Relaxed structures: AlP

Shear strain was applied to AlP between [110] and [001]. The strain is the decrease of the right angle between them, in hundredths of a radian. Only the atoms relaxed in the strained cells.

AlP (F-43m), +1.2% shear strain between [110] and [001], relaxed in PBEsol (Quantum ESPRESSO):
{"group": "Cm", "cell": {"a": 6.66, "b": 3.867, "c": 3.867, "beta": 124.81}, "sites": [["Al", "2a", 0, 0, 0.9987], ["P", "2a", 0.25, 0.5, 0.2513]]}

AlP (F-43m), +1.2% shear strain between [110] and [001], relaxed in PBEsol+D3(BJ) (VASP):
{"group": "Cm", "cell": {"a": 6.611, "b": 3.838, "c": 3.838, "beta": 124.81}, "sites": [["Al", "2a", 0.5, 0.5, 0.0014], ["P", "2a", 0.25, 0, 0.7486]]}

AlP (F-43m), +1.2% shear strain between [110] and [001], relaxed in r2SCAN (VASP):
{"group": "Cm", "cell": {"a": 6.664, "b": 3.87, "c": 3.87, "beta": 124.81}, "sites": [["Al", "2a", 0, 0, 0.9988], ["P", "2a", 0.25, 0.5, 0.2512]]}

AlP (F-43m), +2.4% shear strain between [110] and [001], relaxed in PBEsol (Quantum ESPRESSO):
{"group": "Cm", "cell": {"a": 6.622, "b": 3.867, "c": 3.867, "beta": 124.35}, "sites": [["Al", "2a", 0.0001, 0, 0.9974], ["P", "2a", 0.2499, 0.5, 0.2526]]}

AlP (F-43m), +2.4% shear strain between [110] and [001], relaxed in PBEsol+D3(BJ) (VASP):
{"group": "Cm", "cell": {"a": 6.573, "b": 3.838, "c": 3.839, "beta": 124.35}, "sites": [["Al", "2a", 0.4999, 0.5, 0.0027], ["P", "2a", 0.2501, 0, 0.7473]]}

AlP (F-43m), +2.4% shear strain between [110] and [001], relaxed in r2SCAN (VASP):
{"group": "Cm", "cell": {"a": 6.627, "b": 3.87, "c": 3.87, "beta": 124.35}, "sites": [["Al", "2a", 0.0001, 0, 0.9976], ["P", "2a", 0.2499, 0.5, 0.2524]]}

AlP (F-43m), +3.6% shear strain between [110] and [001], relaxed in PBEsol (Quantum ESPRESSO):
{"group": "Cm", "cell": {"a": 6.584, "b": 3.867, "c": 3.868, "beta": 123.88}, "sites": [["Al", "2a", 0.0001, 0, 0.9962], ["P", "2a", 0.2499, 0.5, 0.2538]]}

AlP (F-43m), +3.6% shear strain between [110] and [001], relaxed in PBEsol+D3(BJ) (VASP):
{"group": "Cm", "cell": {"a": 6.536, "b": 3.838, "c": 3.839, "beta": 123.88}, "sites": [["Al", "2a", 0.4999, 0.5, 0.004], ["P", "2a", 0.2501, 0, 0.746]]}

AlP (F-43m), +3.6% shear strain between [110] and [001], relaxed in r2SCAN (VASP):
{"group": "Cm", "cell": {"a": 6.589, "b": 3.87, "c": 3.87, "beta": 123.88}, "sites": [["Al", "2a", 0.0001, 0, 0.9965], ["P", "2a", 0.2499, 0.5, 0.2535]]}
